Computed properties of Co2Cu2NiAl5 (P-1)

Co2Cu2NiAl5 was built from Co2Ni3Al5 (C2/m; itself made from NiAl by substitution) by replacing 66.7% of the Ni by Ir in an ordered pattern, then rearranging the Ir and Ni atoms into a pattern of space group P-1, then replacing Ir by Cu.

How was it computed?
r2SCAN: meta-GGA DFT (our DFT code), gave the structure
HSE06: hybrid DFT (our DFT code), at the r2SCAN geometry
MACE-MPA-0: machine-learned potential, relaxed for itself

Computing times, on virtual CPUs of a shared AMD EPYC server
Method | k-points | One run
r2SCAN (our DFT code) | 5×5×5 | 2.5 min on 2 CPUs
r2SCAN (VASP) | 5×5×5 | not given
r2SCAN+rVV10 (our DFT code) | 5×5×5 | 1.7 min on 2 CPUs
HSE06 (our DFT code) | 5×5×5 | 2.9 min on 8 CPUs
HSEsol (our DFT code) | 5×5×5 | 3 min on 8 CPUs
MACE-MPA-0 | n/a | under 1 s on 1 CPU
One run is the wall time to compute the 20-atom cell from scratch, at fixed geometry with those k-points, plus any analysis of its bands, orbitals and charges, which differs between methods.

The properties listed below are for a state with no moment on Co or Ni. HSE06 tends to make a metal's bands too wide and its moments too large, so a GGA is often nearer to measurement. The density of states is a broadened average over interpolated bands, and can be 20% or more from the value at the Fermi level itself.

Where are the atoms?
data_Co2Cu2NiAl5
_symmetry_space_group_name_H-M 'P-1'
_symmetry_Int_Tables_number 2
_cell_length_a 6.43
_cell_length_b 6.461
_cell_length_c 6.463
_cell_angle_alpha 89.91
_cell_angle_beta 78.24
_cell_angle_gamma 66.26
loop_
_atom_site_label
_atom_site_fract_x
_atom_site_fract_y
_atom_site_fract_z
Al1 0.5015 0.6977 0.107
Al2 0.0053 0.7019 0.6001
Al3 0.5028 0.0983 0.3082
Al4 0.0029 0.0996 0.7968
Al5 0 0.5 0
Al6 0.5 0.5 0.5
Co1 0.7469 0.3037 0.1492
Co2 0.2465 0.3071 0.6502
Cu1 0.2506 0.4976 0.2495
Cu2 0.2485 0.0898 0.0443
Ni1 0.7515 0.0902 0.5451

What is known of its stability?
At 0 K, MACE-MPA-0 finds no imaginary vibration at the zone centre.

What does the calculation predict?
Property | r2SCAN | HSE06 | MACE-MPA-0
Formation energy (eV/atom) | −0.428 | n/a | −0.455
Volume per atom (Å³) | 11.98 | n/a | 12.22
Bulk modulus (GPa) | n/a | n/a | 161
Density of states within 0.4 eV of E_F (states/eV per atom) | 0.44 | 0.33 | n/a

It has no band gap in r2SCAN. It has none in HSE06 or HSEsol either.